Relaxed structures: Si2CGe

One point defect at a time was put into Si2CGe: Si-on-C antisite; Si vacancy (3-fold site). The perfect cell has 32 atoms. Its lattice was held, and the atoms relaxed.

A neutral Si-on-C antisite in Si2CGe (P63mc), 32-atom cell, relaxed in PBEsol (GPAW):
{"group": "P3m1", "cell": {"a": 6.871, "c": 11.86}, "sites": [["C", "1b", "1/3", "2/3", 0.2518], ["C", "3d", 0.0057, 0.5029, 0.7475], ["C", "3d", 0.3359, 0.1679, 0.2498], ["Ge", "1c", "2/3", "1/3", 0.002], ["Ge", "1c", "2/3", "1/3", 0.5084], ["Ge", "3d", 0.1677, 0.3354, 0.5027], ["Ge", "3d", 0.176, 0.352, 0.012], ["Si", "1a", 0, 0, 0.7536], ["Si", "1a", 0, 0, 0.9441], ["Si", "1b", "1/3", "2/3", 0.4089], ["Si", "1c", "2/3", "1/3", 0.205], ["Si", "1c", "2/3", "1/3", 0.7089], ["Si", "3d", 0.0007, 0.5003, 0.9082], ["Si", "3d", 0.1698, 0.3397, 0.2098], ["Si", "3d", 0.1848, 0.3695, 0.7006], ["Si", "3d", 0.3366, 0.1683, 0.4111]]}

A neutral Si-on-C antisite in Si2CGe (P63mc), 32-atom cell, relaxed in LDA (CP2K):
{"group": "P3m1", "cell": {"a": 6.809, "c": 11.683}, "sites": [["C", "1b", "1/3", "2/3", 0.2521], ["C", "3d", 0.0067, 0.5033, 0.7484], ["C", "3d", 0.3354, 0.1677, 0.2506], ["Ge", "1c", "2/3", "1/3", 0.0008], ["Ge", "1c", "2/3", "1/3", 0.5065], ["Ge", "3d", 0.1682, 0.3363, 0.502], ["Ge", "3d", 0.1749, 0.3497, 0.0107], ["Si", "1a", 0, 0, 0.7535], ["Si", "1a", 0, 0, 0.9447], ["Si", "1b", "1/3", "2/3", 0.4099], ["Si", "1c", "2/3", "1/3", 0.2043], ["Si", "1c", "2/3", "1/3", 0.7068], ["Si", "3d", 0.0011, 0.5005, 0.9101], ["Si", "3d", 0.1695, 0.3391, 0.2083], ["Si", "3d", 0.1842, 0.3685, 0.7001], ["Si", "3d", 0.3355, 0.1677, 0.4128]]}

A neutral Si vacancy (3-fold site) in Si2CGe (P63mc), 32-atom cell, relaxed in PBEsol (GPAW):
{"group": "P3m1", "cell": {"a": 6.871, "c": 11.86}, "sites": [["C", "1b", "1/3", "2/3", 0.7467], ["C", "1c", "2/3", "1/3", 0.2509], ["C", "3d", 0.1639, 0.3278, 0.2485], ["C", "3d", 0.3483, 0.1742, 0.7417], ["Ge", "1a", 0, 0, 0.6642], ["Ge", "1a", 0, 0, 0.995], ["Ge", "3d", 0.0226, 0.5113, 0.4959], ["Ge", "3d", 0.5015, 0.003, 0.0048], ["Si", "1a", 0, 0, 0.1968], ["Si", "1b", "1/3", "2/3", 0.9072], ["Si", "1c", "2/3", "1/3", 0.4128], ["Si", "3d", 0.0017, 0.5009, 0.2089], ["Si", "3d", 0.1247, 0.2493, 0.4106], ["Si", "3d", 0.3375, 0.1688, 0.9001], ["Si", "3d", 0.5035, 0.0069, 0.6985]]}

A neutral Si vacancy (3-fold site) in Si2CGe (P63mc), 32-atom cell, relaxed in LDA (CP2K):
{"group": "P3m1", "cell": {"a": 6.809, "c": 11.683}, "sites": [["C", "1b", "1/3", "2/3", 0.7473], ["C", "1c", "2/3", "1/3", 0.2503], ["C", "3d", 0.1637, 0.3274, 0.2482], ["C", "3d", 0.3491, 0.1745, 0.7429], ["Ge", "1a", 0, 0, 0.6654], ["Ge", "1a", 0, 0, 0.9933], ["Ge", "3d", 0.0174, 0.5087, 0.496], ["Ge", "3d", 0.5013, 0.0027, 0.0033], ["Si", "1a", 0, 0, 0.1942], ["Si", "1b", "1/3", "2/3", 0.9087], ["Si", "1c", "2/3", "1/3", 0.4126], ["Si", "3d", 0.0013, 0.5007, 0.207], ["Si", "3d", 0.1262, 0.2525, 0.4114], ["Si", "3d", 0.3369, 0.1684, 0.9021], ["Si", "3d", 0.5036, 0.0072, 0.6987]]}
